Relaxed structures from a DFT study of InP (F-43m) with Te on 1.56% of the P sites (3.1×10²⁰ cm⁻³); periodic array of neutral dopants, at the undoped r2SCAN+rVV10 lattice

They can include metastable forms, forms that only their symmetry keeps from distorting, and reference structures, such as a clean host or a free molecule. Many lattices were held, and may come from another functional.

A doped cell (64 In, 63 P and 1 Te atoms), relaxed in r2SCAN on the undoped crystal's lattice:
128
Lattice="0 11.7714 11.7714 11.7714 0 11.7714 11.7714 11.7714 0" pbc="T T T"
In 2.939 2.939 0.023
In 5.887 5.887 0.001
In 8.827 8.827 0.001
In 11.775 11.775 0.023
P 1.471 1.471 1.484
P 4.417 4.417 1.472
P 7.357 7.357 1.471
P 10.297 10.297 1.472
In 5.881 2.946 2.947
In 2.946 5.881 2.947
In 8.827 5.887 2.941
In 5.887 8.827 2.941
In 11.768 8.833 2.947
In 8.833 11.768 2.947
In 14.718 11.768 2.949
In 11.768 14.718 2.949
P 4.414 1.473 4.415
P 1.473 4.414 4.415
P 7.356 4.417 4.412
P 4.417 7.356 4.412
P 10.297 7.358 4.412
P 7.358 10.297 4.412
P 13.241 10.301 4.415
P 10.301 13.241 4.415
In 8.806 2.939 5.89
In 5.881 5.881 5.883
In 11.775 5.908 5.89
In 2.939 8.806 5.89
In 8.833 8.833 5.883
In 14.718 8.835 5.882
In 5.908 11.775 5.89
In 11.773 11.773 5.887
In 17.651 11.768 5.882
In 8.835 14.718 5.882
In 14.713 14.713 5.887
In 11.768 17.651 5.882
P 10.264 4.45 7.339
P 7.357 7.357 7.343
P 4.45 10.264 7.339
P 7.345 1.471 7.357
P 4.414 4.414 7.356
P 1.471 7.345 7.357
P 13.243 7.369 7.357
P 10.301 10.301 7.356
P 16.185 10.301 7.359
P 7.369 13.243 7.357
P 13.243 13.243 7.357
P 10.301 16.185 7.359
In 8.805 5.909 8.835
In 14.71 5.908 8.825
In 5.909 8.805 8.835
In 11.768 8.835 8.832
In 17.653 8.833 8.832
In 8.835 11.768 8.832
In 14.713 11.773 8.827
In 20.577 11.775 8.825
In 5.908 14.71 8.825
In 11.773 14.713 8.827
In 17.651 14.718 8.832
In 8.833 17.653 8.832
In 14.718 17.651 8.832
In 11.775 20.577 8.825
In 11.602 3.112 8.998
In 3.112 11.602 8.998
P 10.264 1.454 10.336
P 7.355 4.415 10.3
P 13.261 4.45 10.336
P 4.415 7.355 10.3
P 10.3 7.359 10.3
P 16.188 7.358 10.303
P 1.454 10.264 10.336
P 7.359 10.3 10.3
P 13.244 10.301 10.299
P 19.128 10.297 10.303
P 10.301 13.244 10.299
P 16.185 13.241 10.299
P 4.45 13.261 10.336
P 7.358 16.188 10.303
P 13.241 16.185 10.299
P 10.297 19.128 10.303
In 5.886 5.886 11.772
In 11.765 5.909 11.795
In 8.828 8.828 11.772
In 14.717 8.833 11.767
In 5.909 11.765 11.795
In 11.768 11.768 11.765
In 17.653 11.768 11.767
In 8.833 14.717 11.767
In 14.718 14.718 11.765
In 20.576 14.721 11.795
In 11.768 17.653 11.767
In 14.721 20.576 11.795
P 10.3 4.415 13.245
P 7.357 7.357 13.243
P 13.257 7.357 13.243
P 4.415 10.3 13.245
P 10.3 10.3 13.241
P 16.188 10.297 13.242
P 13.243 13.243 13.231
P 19.129 13.228 13.243
P 7.357 13.257 13.243
P 10.297 16.188 13.242
P 16.186 16.186 13.241
P 13.228 19.129 13.243
In 8.828 5.886 14.714
In 5.886 8.828 14.714
In 11.765 8.805 14.691
In 8.805 11.765 14.691
In 14.71 11.775 14.692
In 11.775 14.71 14.692
In 17.681 14.721 14.691
In 14.721 17.681 14.691
P 10.3 7.355 16.185
P 7.355 10.3 16.185
P 13.261 10.264 16.15
P 16.221 13.225 16.15
P 10.264 13.261 16.15
P 13.225 16.221 16.15
P 19.13 16.186 16.185
P 16.186 19.13 16.185
In 11.602 11.602 17.488
In 14.884 14.884 17.488
In 17.681 17.681 17.651
In 20.576 20.576 17.651
P 10.264 10.264 19.147
Te 13.243 13.243 19.129
P 16.221 16.221 19.147
P 19.129 19.129 19.143
